Crystal record: MnCo5Pd2 (P3m1)

MnCo5Pd2 was derived from FeCo5Pd2 (P3m1; itself made from Co by substitution) by replacing Fe by Mn.

How was it computed?
The geometry is from LDA (420 eV cutoff) under symmetry constraints. Values from the machine-learned potential MACE-MPA-0 follow a separate relaxation.

Computing times, on virtual CPUs of a shared Intel Xeon (Granite Rapids) server
Method | k-points | One run
LDA | 18×18×3 | 93 s on 16 CPUs
MACE-MPA-0 | n/a | under 1 s on 1 CPU
One run is the wall time to compute the 8-atom cell from scratch, at fixed geometry with those k-points, plus any analysis of its bands, orbitals and charges, which differs between methods.

The formation energy's elemental references include antiferromagnetic fcc Mn. The spins were started parallel, and another order may lie lower.

Where are the atoms?
Trigonal, P3m1 (No. 156), with a = 2.531 Å, c = 16.093 Å
Mn 1b (1/3, 2/3, 0.1673)
Co 1a (0, 0, 0.0543), 1a (0, 0, 0.5810), 1b (1/3, 2/3, 0.6977), 1a (0, 0, 0.8174), 1b (1/3, 2/3, 0.9354)
Pd 1a (0, 0, 0.2987), 1b (1/3, 2/3, 0.4483)

What does the calculation predict?
Formation energy (eV/atom): MACE-MPA-0 gives 0.088
Volume per atom (Å³): MACE-MPA-0 gives 12.51
Bulk modulus (GPa): MACE-MPA-0 gives 156

What is known of its stability?
At 0 K, MACE-MPA-0 finds no imaginary vibration at the zone centre. In LDA it is unstable against its elements.